Monoclinic Ga3Al2BP6 from first principles

Ga3Al2BP6 was modelled from GaBP2 (R3m; itself made from GaP by substitution) by replacing 66.7% of the B by Al in an ordered pattern.

PBE: plane-wave DFT (our DFT code), gave the structure
PBE0@PBE: hybrid DFT (GPAW), at the PBE geometry
PET-OMAD-S: machine-learned potential, relaxed for itself

The PBE0@PBE k-mesh misses a band edge, which was reached by a step of 0.21 eV along the PBE bands. The formation energy's elemental references include orthorhombic P.

Monoclinic, Cm (No. 8), with a = 6.548 Å, b = 11.365 Å, c = 6.527 Å, β = 109.4°
Al 4b (0.166, 0.1681, 0.001)
B 2a (0.665, 0, 0.003)
P 2a (0.554, 0, 0.669), 4b (0.044, 0.1698, 0.621), 4b (0.054, 0.3541, 0.114), 2a (0.000, 0, 0.108)
Ga 4b (0.168, 0.3413, 0.500), 2a (0.168, 0, 0.499)

At 0 K, PBE finds no imaginary vibration at the zone centre. Its PBE energy of mixing from GaBP2 and GaAlP2 in the R3m structure is −5 meV/atom.

Property | Method and value
Band gap (eV) | PBE gives 1.22, PBE0@PBE gives 2.56
Formation energy (eV/atom) | PBE gives −0.414, PET-OMAD-S gives −0.387
Volume per atom (Å³) | PBE gives 19.09, PET-OMAD-S gives 18.51
Mean static permittivity | PBE gives 11.8
Bulk modulus (GPa) | PBE gives 88, PET-OMAD-S gives 89
Harmonic-mean electron mass (m_e) | PBE gives 0.344

In PBE the gap is indirect; the valence edge is mainly P p.

Computing times, on virtual CPUs of a shared Intel Xeon (Granite Rapids) server
Method | k-points | One run
PBE (our DFT code) | 5×5×4 | 1.8 min on 1 CPU
PBE0@PBE (GPAW) | 3×3×2 | not given
PET-OMAD-S | n/a | under 1 s on 1 CPU
One run is the wall time to compute the 12-atom cell from scratch, at fixed geometry with those k-points, plus any analysis of its bands, orbitals and charges, which differs between methods.